Relaxed structures: Mg

In pure Mg, every Mg atom was replaced by Y or Cd. Each began in the structure of Mg, and the atoms and the lattice relaxed within its symmetry.

Y (P63/mmc), relaxed in PW91 (SIESTA):
{"group": "P6_3/mmc", "cell": {"a": 3.632, "c": 5.682}, "sites": [["Y", "2c", "1/3", "2/3", 0.25]]}
